Relaxed structures: NaH

In NaH, one Na atom in 16 was replaced by Li, Mg or Cd. All runs used one cell of 32 atoms, in which the atoms and the lattice relaxed.

Li substituting for Na in NaH (Fm-3m), 1 in 16, relaxed in PBEsol (VASP):
{"group": "Im-3m", "cell": {"a": 9.5}, "sites": [["H", "8c", 0.25, 0.25, 0.25], ["H", "12d", 0, 0.25, 0.5], ["H", "12e", 0, 0, 0.2371], ["Li", "2a", 0, 0, 0], ["Na", "6b", 0, 0, 0.5], ["Na", "24h", 0, 0.2473, 0.2473]]}

Mg substituting for Na in NaH (Fm-3m), 1 in 16, relaxed in PBEsol (VASP):
{"group": "Im-3m", "cell": {"a": 9.581}, "sites": [["H", "8c", 0.25, 0.25, 0.25], ["H", "12d", 0, 0.25, 0.5], ["H", "12e", 0, 0, 0.2181], ["Mg", "2a", 0, 0, 0], ["Na", "6b", 0, 0, 0.5], ["Na", "24h", 0, 0.2497, 0.2497]]}

Cd substituting for Na in NaH (Fm-3m), 1 in 16, relaxed in PBEsol (VASP):
{"group": "Im-3m", "cell": {"a": 9.57}, "sites": [["Cd", "2a", 0, 0, 0], ["H", "8c", 0.25, 0.25, 0.25], ["H", "12d", 0, 0.25, 0.5], ["H", "12e", 0, 0, 0.24], ["Na", "6b", 0, 0, 0.5], ["Na", "24h", 0, 0.2496, 0.2496]]}
